Relaxed structures: In2SnTeO8

Hydrostatic pressure was applied to In2SnTeO8. The atoms and the lattice relaxed at each pressure.

In2SnTeO8 (Cmmm), relaxed in rev-vdW-DF2 (VASP):
{"group": "Cmmm", "cell": {"a": 6.698, "b": 6.997, "c": 6.497}, "sites": [["In", "4k", 0, 0, 0.2499], ["O", "4g", 0.2019, 0, 0], ["O", "4h", 0.2105, 0, 0.5], ["O", "8n", 0, 0.3166, 0.2685], ["Sn", "2b", 0, 0.5, 0], ["Te", "2c", 0, 0.5, 0.5]]}

In2SnTeO8 (Cmmm), relaxed in SCAN+rVV10 (VASP):
{"group": "Cmmm", "cell": {"a": 6.642, "b": 6.925, "c": 6.426}, "sites": [["In", "4k", 0, 0, 0.2501], ["O", "4g", 0.2025, 0, 0], ["O", "4h", 0.2119, 0, 0.5], ["O", "8n", 0, 0.3168, 0.2695], ["Sn", "2b", 0, 0.5, 0], ["Te", "2c", 0, 0.5, 0.5]]}

In2SnTeO8 (Cmmm), relaxed in r2SCANh (our DFT code):
{"group": "Cmmm", "cell": {"a": 6.632, "b": 6.929, "c": 6.398}, "sites": [["In", "4k", 0, 0, 0.2502], ["O", "4g", 0.2031, 0, 0], ["O", "4h", 0.2127, 0, 0.5], ["O", "8n", 0, 0.3174, 0.27], ["Sn", "2b", 0, 0.5, 0], ["Te", "2c", 0, 0.5, 0.5]]}

In2SnTeO8 (Cmmm), at 2 GPa, relaxed in HSE06 (our DFT code):
{"group": "Cmmm", "cell": {"a": 6.62, "b": 6.923, "c": 6.385}, "sites": [["In", "4k", 0, 0, 0.2502], ["O", "4g", 0.2031, 0, 0], ["O", "4h", 0.2126, 0, 0.5], ["O", "8n", 0, 0.3177, 0.2701], ["Sn", "2b", 0, 0.5, 0], ["Te", "2c", 0, 0.5, 0.5]]}

In2SnTeO8 (Cmmm), at 2 GPa, relaxed in PBEsol (our DFT code):
{"group": "Cmmm", "cell": {"a": 6.635, "b": 6.924, "c": 6.433}, "sites": [["In", "4k", 0, 0, 0.2499], ["O", "4g", 0.2019, 0, 0], ["O", "4h", 0.2105, 0, 0.5], ["O", "8n", 0, 0.3163, 0.2686], ["Sn", "2b", 0, 0.5, 0], ["Te", "2c", 0, 0.5, 0.5]]}

In2SnTeO8 (Cmmm), at 2 GPa, relaxed in r2SCAN (our DFT code):
{"group": "Cmmm", "cell": {"a": 6.631, "b": 6.913, "c": 6.413}, "sites": [["In", "4k", 0, 0, 0.2501], ["O", "4g", 0.2029, 0, 0], ["O", "4h", 0.2121, 0, 0.5], ["O", "8n", 0, 0.3167, 0.2695], ["Sn", "2b", 0, 0.5, 0], ["Te", "2c", 0, 0.5, 0.5]]}

In2SnTeO8 (Cmmm), at 2 GPa, relaxed in rev-vdW-DF2 (VASP):
{"group": "Cmmm", "cell": {"a": 6.673, "b": 6.952, "c": 6.484}, "sites": [["In", "4k", 0, 0, 0.2498], ["O", "4g", 0.2019, 0, 0], ["O", "4h", 0.2105, 0, 0.5], ["O", "8n", 0, 0.3161, 0.2684], ["Sn", "2b", 0, 0.5, 0], ["Te", "2c", 0, 0.5, 0.5]]}

In2SnTeO8 (Cmmm), at 2 GPa, relaxed in SCAN+rVV10 (VASP):
{"group": "Cmmm", "cell": {"a": 6.621, "b": 6.886, "c": 6.414}, "sites": [["In", "4k", 0, 0, 0.2501], ["O", "4g", 0.2025, 0, 0], ["O", "4h", 0.2119, 0, 0.5], ["O", "8n", 0, 0.3163, 0.2693], ["Sn", "2b", 0, 0.5, 0], ["Te", "2c", 0, 0.5, 0.5]]}

In2SnTeO8 (Cmmm), at 2 GPa, relaxed in r2SCANh (our DFT code):
{"group": "Cmmm", "cell": {"a": 6.611, "b": 6.89, "c": 6.386}, "sites": [["In", "4k", 0, 0, 0.2502], ["O", "4g", 0.2032, 0, 0], ["O", "4h", 0.2127, 0, 0.5], ["O", "8n", 0, 0.3169, 0.2699], ["Sn", "2b", 0, 0.5, 0], ["Te", "2c", 0, 0.5, 0.5]]}

In2SnTeO8 (Cmmm), at 4 GPa, relaxed in HSE06 (our DFT code):
{"group": "Cmmm", "cell": {"a": 6.6, "b": 6.884, "c": 6.374}, "sites": [["In", "4k", 0, 0, 0.2501], ["O", "4g", 0.2031, 0, 0], ["O", "4h", 0.2127, 0, 0.5], ["O", "8n", 0, 0.3172, 0.27], ["Sn", "2b", 0, 0.5, 0], ["Te", "2c", 0, 0.5, 0.5]]}

In2SnTeO8 (Cmmm), at 4 GPa, relaxed in PBEsol (our DFT code):
{"group": "Cmmm", "cell": {"a": 6.611, "b": 6.883, "c": 6.421}, "sites": [["In", "4k", 0, 0, 0.2498], ["O", "4g", 0.2019, 0, 0], ["O", "4h", 0.2105, 0, 0.5], ["O", "8n", 0, 0.3158, 0.2685], ["Sn", "2b", 0, 0.5, 0], ["Te", "2c", 0, 0.5, 0.5]]}

In2SnTeO8 (Cmmm), at 4 GPa, relaxed in r2SCAN (our DFT code):
{"group": "Cmmm", "cell": {"a": 6.61, "b": 6.876, "c": 6.401}, "sites": [["In", "4k", 0, 0, 0.25], ["O", "4g", 0.2029, 0, 0], ["O", "4h", 0.2121, 0, 0.5], ["O", "8n", 0, 0.3162, 0.2694], ["Sn", "2b", 0, 0.5, 0], ["Te", "2c", 0, 0.5, 0.5]]}

In2SnTeO8 (Cmmm), at 4 GPa, relaxed in rev-vdW-DF2 (VASP):
{"group": "Cmmm", "cell": {"a": 6.648, "b": 6.911, "c": 6.47}, "sites": [["In", "4k", 0, 0, 0.2498], ["O", "4g", 0.202, 0, 0], ["O", "4h", 0.2105, 0, 0.5], ["O", "8n", 0, 0.3157, 0.2683], ["Sn", "2b", 0, 0.5, 0], ["Te", "2c", 0, 0.5, 0.5]]}

In2SnTeO8 (Cmmm), at 4 GPa, relaxed in SCAN+rVV10 (VASP):
{"group": "Cmmm", "cell": {"a": 6.601, "b": 6.847, "c": 6.402}, "sites": [["In", "4k", 0, 0, 0.25], ["O", "4g", 0.2025, 0, 0], ["O", "4h", 0.2119, 0, 0.5], ["O", "8n", 0, 0.3159, 0.2692], ["Sn", "2b", 0, 0.5, 0], ["Te", "2c", 0, 0.5, 0.5]]}

In2SnTeO8 (Cmmm), at 4 GPa, relaxed in r2SCANh (our DFT code):
{"group": "Cmmm", "cell": {"a": 6.591, "b": 6.854, "c": 6.374}, "sites": [["In", "4k", 0, 0, 0.2501], ["O", "4g", 0.2032, 0, 0], ["O", "4h", 0.2127, 0, 0.5], ["O", "8n", 0, 0.3165, 0.2698], ["Sn", "2b", 0, 0.5, 0], ["Te", "2c", 0, 0.5, 0.5]]}

In2SnTeO8 (Cmmm), at 6 GPa, relaxed in HSE06 (our DFT code):
{"group": "Cmmm", "cell": {"a": 6.58, "b": 6.848, "c": 6.362}, "sites": [["In", "4k", 0, 0, 0.2501], ["O", "4g", 0.2031, 0, 0], ["O", "4h", 0.2127, 0, 0.5], ["O", "8n", 0, 0.3167, 0.2698], ["Sn", "2b", 0, 0.5, 0], ["Te", "2c", 0, 0.5, 0.5]]}

In2SnTeO8 (Cmmm), at 6 GPa, relaxed in PBEsol (our DFT code):
{"group": "Cmmm", "cell": {"a": 6.589, "b": 6.846, "c": 6.409}, "sites": [["In", "4k", 0, 0, 0.2498], ["O", "4g", 0.202, 0, 0], ["O", "4h", 0.2105, 0, 0.5], ["O", "8n", 0, 0.3154, 0.2684], ["Sn", "2b", 0, 0.5, 0], ["Te", "2c", 0, 0.5, 0.5]]}

In2SnTeO8 (Cmmm), at 6 GPa, relaxed in r2SCAN (our DFT code):
{"group": "Cmmm", "cell": {"a": 6.59, "b": 6.841, "c": 6.389}, "sites": [["In", "4k", 0, 0, 0.25], ["O", "4g", 0.2029, 0, 0], ["O", "4h", 0.2121, 0, 0.5], ["O", "8n", 0, 0.3159, 0.2693], ["Sn", "2b", 0, 0.5, 0], ["Te", "2c", 0, 0.5, 0.5]]}

In2SnTeO8 (Cmmm), at 6 GPa, relaxed in rev-vdW-DF2 (VASP):
{"group": "Cmmm", "cell": {"a": 6.625, "b": 6.873, "c": 6.458}, "sites": [["In", "4k", 0, 0, 0.2497], ["O", "4g", 0.202, 0, 0], ["O", "4h", 0.2104, 0, 0.5], ["O", "8n", 0, 0.3153, 0.2682], ["Sn", "2b", 0, 0.5, 0], ["Te", "2c", 0, 0.5, 0.5]]}

In2SnTeO8 (Cmmm), at 6 GPa, relaxed in SCAN+rVV10 (VASP):
{"group": "Cmmm", "cell": {"a": 6.581, "b": 6.811, "c": 6.391}, "sites": [["In", "4k", 0, 0, 0.25], ["O", "4g", 0.2026, 0, 0], ["O", "4h", 0.2118, 0, 0.5], ["O", "8n", 0, 0.3156, 0.2691], ["Sn", "2b", 0, 0.5, 0], ["Te", "2c", 0, 0.5, 0.5]]}

In2SnTeO8 (Cmmm), at 6 GPa, relaxed in r2SCANh (our DFT code):
{"group": "Cmmm", "cell": {"a": 6.572, "b": 6.821, "c": 6.363}, "sites": [["In", "4k", 0, 0, 0.2501], ["O", "4g", 0.2032, 0, 0], ["O", "4h", 0.2127, 0, 0.5], ["O", "8n", 0, 0.3161, 0.2696], ["Sn", "2b", 0, 0.5, 0], ["Te", "2c", 0, 0.5, 0.5]]}
